Hf3AuCu2Zn3 (P-62m)

The starting structure is a calculated one from the Open Quantum Materials Database.

VASP relaxed the cell in PBEsol, with PBE PAW potentials (Cu, Zn, Hf_pv, Au), a 500 eV cutoff, Gaussian smearing of 0.1 eV. That geometry also served for the hybrid HSE06 (VASP). A copy was also relaxed with the machine-learned potential MACE-MPA-0 and r2SCAN (GPAW).

Computing times, on virtual CPUs of a shared Intel Xeon server
Method | k-points | One run
PBEsol (VASP) | 5×5×9 | not given
TM (VASP) | 5×5×9 | not given
r2SCAN (GPAW) | 5×5×9 | 13 min on 8 CPUs
HSE06 (VASP) | 6×6×10 | not given
MACE-MPA-0 | n/a | under 1 s on 1 CPU
One run is the wall time to compute the 9-atom cell from scratch, at fixed geometry with those k-points, plus any analysis of its bands, orbitals and charges, which differs between methods. HSE06 (VASP) takes its exact exchange from every second k-point along each axis.

HSE06 tends to make a metal's bands too wide and its moments too large, so a GGA is often nearer to measurement. The density of states is a broadened average over interpolated bands, and can be 20% or more from the value at the Fermi level itself.

Hexagonal, P-62m (No. 189), with a = 6.932 Å, c = 3.471 Å
Cu 2d (1/3, 2/3, 1/2)
Zn 3g (0, 0.2792, 1/2)
Hf 3f (0, 0.5946, 0)
Au 1a (0, 0, 0)

Formation energy (eV/atom): PBEsol gives −0.298, MACE-MPA-0 gives −0.259, r2SCAN gives −0.311
Volume per atom (Å³): PBEsol gives 16.05, MACE-MPA-0 gives 16.77, r2SCAN gives 16.44
Bulk modulus (GPa): MACE-MPA-0 gives 123
Density of states at E_F (states/eV per atom): PBEsol gives 0.67, HSE06 gives 0.44, r2SCAN gives 0.54

It has no band gap in PBEsol. It has none in HSE06 either.

At 0 K, MACE-MPA-0 finds it unstable, with imaginary vibration in a supercell of 36 atoms (down to 63i cm⁻¹).